Computed properties of Mo2Ga2C (P63/mmc)

The starting structure is a calculated one from the Materials Cloud three-dimensional crystals database, as copied in the data set Massive Atomic Diversity.

Structure relaxed by r2SCAN in our DFT code. Relaxed separately: PBEsol (our DFT code), the machine-learned potential PET-MAD-S 1.6 and the hybrid HSE06 (our DFT code).

Computing times, on virtual CPUs of a shared Intel Xeon server
Method | k-points | One run
r2SCAN (our DFT code) | 13×13×2 | 71 s on 1 CPU
r2SCAN (VASP) | 13×13×2 | not given
PBEsol (our DFT code) | 13×13×2 | 58 s on 1 CPU
OFR2 (VASP) | 13×13×2 | not given
r2SCAN+D3(BJ) (our DFT code) | 13×13×2 | 59 s on 1 CPU
HSE06 (our DFT code) | 12×12×2 | 51 s on 6 CPUs
HSEsol (our DFT code) | 12×12×2 | 55 s on 6 CPUs
PET-MAD-S 1.6 | n/a | under 1 s on 1 CPU
PBEsol+DMFT (w2dynamics) | 14×14×2 | not given
One run is the wall time to compute the 10-atom cell from scratch, at fixed geometry with those k-points, plus any analysis of its bands, orbitals and charges, which differs between methods. DMFT's k-points and times are for primitive cells, which can have fewer atoms, and one run covers its bands and all the iterations of its loop.

The formation energy's elemental references include diamond-cubic C. HSE06 tends to make a metal's bands too wide and its moments too large, so a GGA is often nearer to measurement. The density of states is a broadened average over interpolated bands, and can be 20% or more from the value at the Fermi level itself.

Hexagonal, P63/mmc (No. 194), with a = 3.049 Å, c = 17.957 Å
C 2a (0, 0, 0)
Ga 4f (2/3, 1/3, 0.1817)
Mo 4f (1/3, 2/3, 0.0651)

At 0 K, PBEsol finds no imaginary vibration at the zone centre.

Method | Formation energy (eV/atom) | Bulk modulus (GPa) | Density of states within 0.4 eV of E_F (states/eV per atom) | Shear modulus (GPa)
r2SCAN | −0.175 | n/a | 0.40 | n/a
PBEsol | −0.205 | 169 | 0.42 | 93
PET-MAD-S 1.6 | −0.158 | 158 | n/a | 73
HSE06 | −0.186 | 177 | 0.31 | 103

The measured lattice constant a is 3.031 Å (quoted by Ali et al., 2016), while r2SCAN gives 3.049 Å. The measured lattice constant c is 18.081 Å (quoted by Ali et al., 2016), while r2SCAN gives 17.957 Å.